Relaxed structures: Nb2VW

In Nb2VW, every Nb atom was replaced by Ti or Hf. Each began in the structure of Nb2VW, and the atoms and the lattice relaxed within its symmetry.

Nb2VW (Fm-3m), relaxed in LDA (VASP):
{"group": "Fm-3m", "cell": {"a": 6.315}, "sites": [["Nb", "8c", 0.25, 0.25, 0.25], ["V", "4a", 0, 0, 0], ["W", "4b", 0, 0, 0.5]]}

Nb2VW (Fm-3m), relaxed in optPBE-vdW (VASP):
{"group": "Fm-3m", "cell": {"a": 6.423}, "sites": [["Nb", "8c", 0.25, 0.25, 0.25], ["V", "4a", 0, 0, 0], ["W", "4b", 0, 0, 0.5]]}

Nb2VW (Fm-3m), relaxed in r2SCAN+D3(BJ) (our DFT code):
{"group": "Fm-3m", "cell": {"a": 6.359}, "sites": [["Nb", "8c", 0.25, 0.25, 0.25], ["V", "4a", 0, 0, 0], ["W", "4b", 0, 0, 0.5]]}

Nb2VW (Fm-3m), relaxed in HSE06 (our DFT code):
{"group": "Fm-3m", "cell": {"a": 6.368}, "sites": [["Nb", "8c", 0.25, 0.25, 0.25], ["V", "4a", 0, 0, 0], ["W", "4b", 0, 0, 0.5]]}

Ti2VW (Fm-3m), spin-polarized, relaxed in PBEsol (our DFT code):
{"group": "Fm-3m", "cell": {"a": 6.249}, "sites": [["Ti", "8c", 0.25, 0.25, 0.25], ["V", "4a", 0, 0, 0], ["W", "4b", 0, 0, 0.5]]}

Ti2VW (Fm-3m), spin-polarized, relaxed in LDA (VASP) (doubtful):
{"group": "Fm-3m", "cell": {"a": 6.17}, "sites": [["Ti", "8c", 0.25, 0.25, 0.25], ["V", "4a", 0, 0, 0], ["W", "4b", 0, 0, 0.5]]}

Ti2VW (Fm-3m), spin-polarized, relaxed in optPBE-vdW (VASP):
{"group": "Fm-3m", "cell": {"a": 6.344}, "sites": [["Ti", "8c", 0.25, 0.25, 0.25], ["V", "4a", 0, 0, 0], ["W", "4b", 0, 0, 0.5]]}

Ti2VW (Fm-3m), spin-polarized, relaxed in r2SCAN+D3(BJ) (our DFT code):
{"group": "Fm-3m", "cell": {"a": 6.299}, "sites": [["Ti", "8c", 0.25, 0.25, 0.25], ["V", "4a", 0, 0, 0], ["W", "4b", 0, 0, 0.5]]}

Ti2VW (Fm-3m), spin-polarized, relaxed in HSE06 (our DFT code):
{"group": "Fm-3m", "cell": {"a": 6.33}, "sites": [["Ti", "8c", 0.25, 0.25, 0.25], ["V", "4a", 0, 0, 0], ["W", "4b", 0, 0, 0.5]]}

Hf2VW (Fm-3m), spin-polarized, relaxed in PBEsol (our DFT code):
{"group": "Fm-3m", "cell": {"a": 6.586}, "sites": [["Hf", "8c", 0.25, 0.25, 0.25], ["V", "4a", 0, 0, 0], ["W", "4b", 0, 0, 0.5]]}

Hf2VW (Fm-3m), spin-polarized, relaxed in LDA (VASP) (doubtful):
{"group": "Fm-3m", "cell": {"a": 6.499}, "sites": [["Hf", "8c", 0.25, 0.25, 0.25], ["V", "4a", 0, 0, 0], ["W", "4b", 0, 0, 0.5]]}

Hf2VW (Fm-3m), spin-polarized, relaxed in optPBE-vdW (VASP):
{"group": "Fm-3m", "cell": {"a": 6.678}, "sites": [["Hf", "8c", 0.25, 0.25, 0.25], ["V", "4a", 0, 0, 0], ["W", "4b", 0, 0, 0.5]]}

Hf2VW (Fm-3m), spin-polarized, relaxed in r2SCAN+D3(BJ) (our DFT code):
{"group": "Fm-3m", "cell": {"a": 6.629}, "sites": [["Hf", "8c", 0.25, 0.25, 0.25], ["V", "4a", 0, 0, 0], ["W", "4b", 0, 0, 0.5]]}

Hf2VW (Fm-3m), spin-polarized, relaxed in HSE06 (our DFT code):
{"group": "Fm-3m", "cell": {"a": 6.682}, "sites": [["Hf", "8c", 0.25, 0.25, 0.25], ["V", "4a", 0, 0, 0], ["W", "4b", 0, 0, 0.5]]}

Hf2VW (Fm-3m), held on the lattice of Nb2VW, spin-polarized, relaxed in r2SCAN (our DFT code):
{"group": "Fm-3m", "cell": {"a": 6.393}, "sites": [["Hf", "8c", 0.25, 0.25, 0.25], ["V", "4a", 0, 0, 0], ["W", "4b", 0, 0, 0.5]]}

Hf2VW (Fm-3m), held on the lattice of Nb2VW, spin-polarized, relaxed in PBEsol (our DFT code):
{"group": "Fm-3m", "cell": {"a": 6.343}, "sites": [["Hf", "8c", 0.25, 0.25, 0.25], ["V", "4a", 0, 0, 0], ["W", "4b", 0, 0, 0.5]]}

Hf2VW (Fm-3m), held on the lattice of Nb2VW, spin-polarized, relaxed in LDA (VASP) (doubtful):
{"group": "Fm-3m", "cell": {"a": 6.315}, "sites": [["Hf", "8c", 0.25, 0.25, 0.25], ["V", "4a", 0, 0, 0], ["W", "4b", 0, 0, 0.5]]}

Hf2VW (Fm-3m), held on the lattice of Nb2VW, spin-polarized, relaxed in optPBE-vdW (VASP):
{"group": "Fm-3m", "cell": {"a": 6.423}, "sites": [["Hf", "8c", 0.25, 0.25, 0.25], ["V", "4a", 0, 0, 0], ["W", "4b", 0, 0, 0.5]]}

Hf2VW (Fm-3m), held on the lattice of Nb2VW, spin-polarized, relaxed in r2SCAN+D3(BJ) (our DFT code):
{"group": "Fm-3m", "cell": {"a": 6.359}, "sites": [["Hf", "8c", 0.25, 0.25, 0.25], ["V", "4a", 0, 0, 0], ["W", "4b", 0, 0, 0.5]]}

Hf2VW (Fm-3m), held on the lattice of Nb2VW, spin-polarized, relaxed in HSE06 (our DFT code):
{"group": "Fm-3m", "cell": {"a": 6.368}, "sites": [["Hf", "8c", 0.25, 0.25, 0.25], ["V", "4a", 0, 0, 0], ["W", "4b", 0, 0, 0.5]]}
